Monoclinic Sc2Ga2SiO8 from first principles

The starting structure is that of Ga4GeO8 (C2/m), with half of the Ga replaced by Sc and Ge replaced by Si in one ordered arrangement.

Structure relaxed by PBEsol in a DFT program. Also run on that structure: the hybrid PBEsol0 and r2SCAN. Relaxed separately: the machine-learned potential SevenNet-0.

Computing times, on virtual CPUs of a shared Intel Xeon (Granite Rapids) server
Method | k-points | One run
PBEsol | 9×9×9 | 3 min on 2 CPUs
r2SCAN | 9×9×9 | 4.7 min on 1 CPU
PBEsol0 | 5×5×5 | 3.6 min on 4 CPUs
SevenNet-0 | n/a | under 1 s on 1 CPU
One run is the wall time to compute the 13-atom cell from scratch, at fixed geometry with those k-points, plus any analysis of its bands, orbitals and charges, which differs between methods.

Monoclinic, C2/m (No. 12), with a = 11.568 Å, b = 2.948 Å, c = 9.727 Å, β = 123.6°
O 4i (0.1360, 0, 0.723), 4i (0.4075, 0, 0.016), 4i (0.3520, 0, 0.519), 4i (0.1075, 0, 0.222)
Si 2a (0, 0, 0)
Sc 4i (0.4613, 0, 0.253)
Ga 4i (0.2443, 0, 0.634)

Sc has 6 O at 1.95 to 2.38 Å; Ga has 6 O at 1.88 to 2.10 Å; Si has 6 O at 1.80 to 1.88 Å.

At 0 K, SevenNet-0 finds no imaginary vibration in a supercell of 26 atoms.

Property | Method and value
Band gap (eV) | PBEsol gives 3.35, PBEsol0 gives 5.87, r2SCAN gives 4.04
Formation energy (eV/atom) | PBEsol gives −2.635, SevenNet-0 gives −2.569
Volume per atom (Å³) | PBEsol gives 10.63, SevenNet-0 gives 10.98
Bulk modulus (GPa) | SevenNet-0 gives 149
Harmonic-mean electron mass (m_e) | PBEsol gives 0.571, r2SCAN gives 0.651

In PBEsol the gap is indirect; the valence edge is mainly O p; the conduction edge is mainly Sc d, O s and Ga s.